Relaxed structures: AgCu2Sn

One point defect at a time was put into AgCu2Sn: Ag-on-Cu antisite; Sn vacancy. The perfect cell has 32 atoms. Its lattice was held, and the atoms relaxed.

AgCu2Sn (Cmcm), relaxed in PBEsol:
{"group": "Cmcm", "cell": {"a": 5.833, "b": 9.574, "c": 4.39}, "sites": [["Ag", "4c", 0, 0.1545, 0.25], ["Cu", "8g", 0.246, 0.0818, 0.75], ["Sn", "4c", 0, 0.3415, 0.75]]}

A neutral Ag-on-Cu antisite in AgCu2Sn (Cmcm), 32-atom cell, relaxed in PBEsol:
32
Lattice="-5.8327 0 -4.3899 5.8327 0 -4.3899 0 -9.574 4.3899" pbc="T T T"
Sn -0.004 -6.277 -5.487
Cu -1.479 -3.997 -5.487
Cu 1.455 -3.98 -5.487
Ag -0.011 -1.562 -5.487
Sn 2.95 -1.58 -5.487
Sn -2.907 -1.529 -5.487
Ag -0.01 -8.085 -3.364
Cu -1.482 -5.563 -3.295
Cu 1.463 -5.582 -3.281
Ag -2.928 -3.328 -3.303
Sn -0.006 -3.27 -3.272
Ag 2.905 -3.328 -3.282
Cu -4.378 -0.812 -3.32
Cu -1.432 -0.778 -3.299
Cu 1.455 -0.812 -3.265
Cu 4.401 -0.778 -3.286
Cu -4.355 -8.794 -1.097
Cu -1.399 -8.823 -1.097
Ag 1.431 -8.776 -1.097
Cu 4.345 -8.802 -1.097
Sn -0.038 -6.284 -1.097
Ag -2.937 -6.206 -1.097
Ag 2.92 -6.243 -1.097
Cu -1.48 -3.988 -1.097
Cu 1.475 -4.003 -1.097
Ag 0.002 -1.447 -1.097
Sn -2.877 -8.028 1.038
Cu -1.482 -5.563 1.1
Cu 1.463 -5.582 1.086
Sn -0.006 -3.27 1.077
Ag -0.01 -8.085 1.169
Sn 2.955 -8.028 1.157

A neutral Sn vacancy in AgCu2Sn (Cmcm), 32-atom cell, relaxed in PBEsol:
{"group": "Fmm2", "cell": {"a": 8.78, "b": 11.665, "c": 19.148}, "sites": [["Ag", "4a", 0, 0, 0.2029], ["Ag", "4a", 0, 0, 0.6875], ["Ag", "8b", 0.25, 0.25, 0.3058], ["Ag", "8c", 0, 0.2365, 0.449], ["Ag", "8d", 0.2211, 0, 0.5446], ["Cu", "8c", 0, 0.1104, 0.3373], ["Cu", "8c", 0, 0.116, 0.0837], ["Cu", "8c", 0, 0.1267, 0.8376], ["Cu", "8c", 0, 0.1489, 0.5837], ["Cu", "16e", 0.2477, 0.1268, 0.1633], ["Cu", "16e", 0.2493, 0.1156, 0.4178], ["Sn", "4a", 0, 0, 0.9595], ["Sn", "8b", 0.25, 0.25, 0.0397], ["Sn", "8c", 0, 0.2485, 0.2091], ["Sn", "8d", 0.2433, 0, 0.794]]}
